Computed properties of Ti3VGe4Si4 (Imm2)

Ti3VGe4Si4 was built from MoGeSi (I4mm; itself made from MoSi2 by substitution) by replacing 25% of the Mo by V in an ordered pattern, then replacing Mo by Ti.

How was it computed?
The geometry is from PBE (Quantum ESPRESSO, 50 Ry cutoff) under symmetry constraints. Values from the machine-learned potential MACE-MPA-0 and revTPSS (VASP) follow a separate relaxation.

Computing times, on virtual CPUs of a shared server
Method | k-points | One run
PBE (Quantum ESPRESSO) | 7×7×7 | 2.3 min on 16 CPUs
revTPSS (VASP) | 7×7×7 | not given
MACE-MPA-0 | n/a | under 1 s on 1 CPU
One run is the wall time to compute the 12-atom cell from scratch, at fixed geometry with those k-points, plus any analysis of its bands, orbitals and charges, which differs between methods.

A machine-learned potential finds that this structure, once disturbed, distorts and gains at least 7 meV per atom. The density of states is a broadened average over interpolated bands, and can be 20% or more from the value at the Fermi level itself.

Where are the atoms?
{"space_group": "Imm2 (No. 44)", "abc_angstrom": [4.645, 9.264, 8.349], "angles": [90, 90, 90], "sites": [["Si", "4d", 0, 0.2449, 0.8388], ["Si", "2b", 0, 0.5, 0.3433], ["Si", "2a", 0, 0, 0.3267], ["Ge", "2a", 0, 0, 0.6734], ["Ge", "4d", 0, 0.2472, 0.1657], ["Ge", "2b", 0.5, 0, 0.1614], ["V", "2a", 0, 0, 0.9961], ["Ti", "4d", 0, 0.2456, 0.497], ["Ti", "2b", 0.5, 0, 0.4959]]}

What does the calculation predict?
Formation energy (eV/atom): PBE gives −0.269, MACE-MPA-0 gives −0.292, revTPSS gives −0.436
Volume per atom (Å³): PBE gives 14.97, MACE-MPA-0 gives 14.79, revTPSS gives 14.44
Bulk modulus (GPa): MACE-MPA-0 gives 108
Density of states within 0.4 eV of E_F (states/eV per atom): PBE gives 0.69, revTPSS gives 0.64

It has no band gap in PBE.

What is known of its stability?
At 0 K, MACE-MPA-0 finds no imaginary vibration in a supercell of 24 atoms.